Relaxed structures: Ba2ZnAsSb

The amount of Se in Ba2ZnAsSb was varied, by putting it in place of one As atom in cells of 40 and 20 atoms. In each cell the atoms and the lattice relaxed.

Ba2ZnAsSb (P21/m), relaxed in r2SCAN+D4:
{"group": "P2_1/m", "cell": {"a": 7.838, "b": 4.624, "c": 10.035, "beta": 106.56}, "sites": [["As", "2e", 0.1749, 0.25, 0.1739], ["Ba", "2e", 0.1959, 0.75, 0.3996], ["Ba", "2e", 0.2359, 0.75, 0.9648], ["Sb", "2e", 0.324, 0.25, 0.6958], ["Zn", "2e", 0.4872, 0.25, 0.2634]]}

Se substituting for As in Ba2ZnAsSb (P21/m), 12.5% Se, spin-polarized, relaxed in r2SCAN:
40
Lattice="4.9584 0 9.6314 -7.8788 9.2614 0.0216 -7.8788 -9.2614 0.0216" pbc="T T T"
Ba -1.975 1.144 0.343
Ba -9.854 -3.459 0.364
Ba -9.823 1.146 0.355
Ba -9.823 5.8 0.355
As -7.018 -8.098 1.689
As -7.018 -3.478 1.689
As -7.003 1.155 1.719
As -7.003 5.791 1.719
Zn -4.805 -3.47 2.514
Zn -12.684 1.154 2.535
Zn -4.797 1.166 2.542
Zn -4.797 5.78 2.542
Sb -3.443 -5.788 2.918
Sb -11.311 -1.157 2.94
Sb -3.432 -1.158 2.918
Sb -3.41 3.473 2.912
Ba -7.496 -5.788 3.866
Ba -7.486 -1.157 3.878
Ba 0.393 -1.158 3.856
Ba -7.512 3.473 3.887
Ba -3.351 -3.451 5.758
Ba -11.23 1.136 5.779
Ba -3.32 1.158 5.797
Ba -3.32 5.788 5.797
Sb 0.499 -3.473 6.741
Sb 0.575 1.154 6.749
Sb -7.304 -3.469 6.771
Sb -7.38 1.158 6.763
Zn -6.08 -5.788 7.138
Zn 1.898 -1.183 7.129
Zn -6.004 3.473 7.137
Zn -5.981 -1.132 7.15
Se -3.779 -5.788 7.954
As -3.768 -1.18 7.966
As -3.798 3.473 7.967
As -3.768 8.126 7.966
Ba -8.837 -1.157 9.348
Ba -0.959 -1.159 9.326
Ba -0.986 3.473 9.337
Ba -0.916 -5.788 9.354

Se substituting for As in Ba2ZnAsSb (P21/m), 12.5% Se, spin-polarized, relaxed in PBEsol:
40
Lattice="4.9193 0 9.4834 -7.7248 9.1635 -0.026 -7.7251 -9.1637 -0.026" pbc="T T T"
Ba -9.696 -3.418 0.302
Ba -9.673 1.134 0.292
Ba -1.971 1.127 0.328
Ba -9.673 5.738 0.292
As -6.915 -8.015 1.59
As -6.914 -3.439 1.59
As -6.902 1.143 1.616
As -6.902 5.73 1.616
Zn -4.734 -3.434 2.478
Zn -12.459 1.143 2.452
Zn -4.725 1.154 2.499
Zn -4.725 5.719 2.499
Sb -11.094 -1.146 2.848
Sb -3.378 -5.727 2.879
Sb -3.369 -1.145 2.874
Sb -3.343 3.436 2.858
Ba -7.355 -5.727 3.753
Ba -7.329 -1.145 3.77
Ba 0.396 -1.146 3.796
Ba -7.348 3.436 3.774
Ba -3.219 -3.416 5.632
Ba -10.944 1.125 5.606
Ba -3.201 1.148 5.664
Ba -3.201 5.725 5.664
Sb -7.111 -3.432 6.572
Sb -7.182 1.147 6.568
Sb 0.614 1.141 6.598
Sb -7.182 5.726 6.568
Zn -5.868 -5.727 6.899
Zn -5.785 -1.118 6.946
Zn -5.812 3.436 6.937
Zn 1.94 -1.173 6.972
Se -3.631 -5.727 7.816
As -3.603 -1.165 7.824
As -3.636 3.436 7.827
As -3.603 8.038 7.824
Ba -8.563 -1.146 9.125
Ba -0.807 -5.727 9.176
Ba -0.838 -1.145 9.15
Ba -0.873 3.436 9.155

Se substituting for As in Ba2ZnAsSb (P21/m), 12.5% Se, spin-polarized, relaxed in r2SCAN+D4:
40
Lattice="4.9391 0 9.5952 -7.8324 9.2413 0.0134 -7.8324 -9.2413 0.0134" pbc="T T T"
Ba -9.805 -3.451 0.349
Ba -9.777 1.144 0.342
Ba -1.973 1.14 0.336
Ba -9.777 5.787 0.342
As -6.984 -8.08 1.672
As -6.984 -3.472 1.672
As -6.971 1.152 1.703
As -6.971 5.779 1.703
Zn -4.782 -3.462 2.512
Zn -12.614 1.152 2.525
Zn -4.771 1.164 2.533
Zn -4.771 5.767 2.533
Sb -3.423 -5.776 2.913
Sb -11.243 -1.156 2.92
Sb -3.411 -1.155 2.906
Sb -3.385 3.465 2.894
Ba -7.46 -5.776 3.844
Ba 0.387 -1.154 3.842
Ba -7.445 -1.156 3.856
Ba -7.47 3.465 3.865
Ba -3.3 -3.44 5.728
Ba -11.133 1.13 5.741
Ba -3.279 1.158 5.766
Ba -3.279 5.773 5.766
Sb -7.259 -3.463 6.73
Sb 0.499 -3.465 6.708
Sb -7.334 1.155 6.722
Sb 0.574 1.152 6.716
Zn -6.034 -5.776 7.101
Zn 1.898 -1.182 7.088
Zn -5.934 -1.128 7.101
Zn -5.959 3.465 7.09
Se -3.741 -5.776 7.912
As -3.731 -1.175 7.928
As -3.762 3.465 7.93
As -3.731 8.106 7.928
Ba -0.889 -5.776 9.317
Ba -8.764 -1.155 9.302
Ba -0.932 -1.155 9.288
Ba -0.964 3.465 9.299

Se substituting for As in Ba2ZnAsSb (P21/m), 25% Se, relaxed in r2SCAN:
20
Lattice="-7.8605 4.6413 0.0275 -7.8605 -4.6413 0.0275 4.9395 0 9.6072" pbc="T T T"
Ba -1.971 1.16 0.334
Ba -9.831 1.161 0.362
As -7.005 -3.454 1.694
As -7.005 1.134 1.694
Zn -4.795 -3.468 2.526
Zn -4.795 1.148 2.526
Sb -11.294 -1.16 2.931
Sb -3.413 -1.16 2.923
Ba -7.48 -1.16 3.881
Ba -7.471 3.481 3.853
Ba -3.35 -3.526 5.752
Ba -3.35 1.206 5.752
Sb 0.559 1.147 6.738
Sb -7.302 1.174 6.766
Zn -5.938 3.481 7.075
Zn -6.109 -1.16 7.216
Se -3.761 -1.16 7.905
As -3.766 3.481 7.986
Ba -0.906 -1.16 9.333
Ba -8.833 -1.16 9.374

Se substituting for As in Ba2ZnAsSb (P21/m), 25% Se, relaxed in PBEsol:
20
Lattice="-7.6969 4.603 -0.044 -7.6969 -4.603 -0.044 4.9236 0 9.4586" pbc="T T T"
Ba -1.962 1.115 0.325
Ba -9.659 1.186 0.281
As -6.885 -3.452 1.571
As -6.885 1.151 1.571
Zn -4.712 -3.45 2.477
Zn -4.712 1.148 2.476
Sb -11.057 -1.151 2.807
Sb -3.35 -1.151 2.862
Ba -7.344 -1.151 3.728
Ba -7.272 3.452 3.744
Ba -3.219 -3.461 5.608
Ba -3.219 1.159 5.608
Sb -7.065 1.169 6.532
Sb 0.632 1.133 6.576
Zn -5.808 -1.151 6.764
Zn -5.739 3.452 6.949
Se -3.616 -1.151 7.81
As -3.542 3.452 7.78
Ba -8.497 -1.151 9.076
Ba -0.788 -1.151 9.159

Se substituting for As in Ba2ZnAsSb (P21/m), 25% Se, relaxed in r2SCAN+D4:
20
Lattice="-7.8095 4.629 0.0203 -7.8095 -4.629 0.0203 4.916 0 9.5725" pbc="T T T"
Ba -9.779 1.158 0.349
Ba -1.969 1.156 0.329
As -6.964 -3.445 1.678
As -6.964 1.131 1.678
Zn -4.765 -3.458 2.523
Zn -4.765 1.144 2.523
Sb -11.215 -1.157 2.915
Sb -3.384 -1.157 2.916
Ba -7.43 3.472 3.833
Ba -7.441 -1.157 3.86
Ba -3.303 -3.515 5.725
Ba -3.303 1.201 5.725
Sb 0.553 1.144 6.704
Sb -7.257 1.17 6.725
Zn -5.894 3.472 7.037
Zn -6.057 -1.157 7.161
Se -3.724 -1.157 7.873
As -3.729 3.472 7.952
Ba -8.757 -1.157 9.329
Ba -0.883 -1.157 9.296
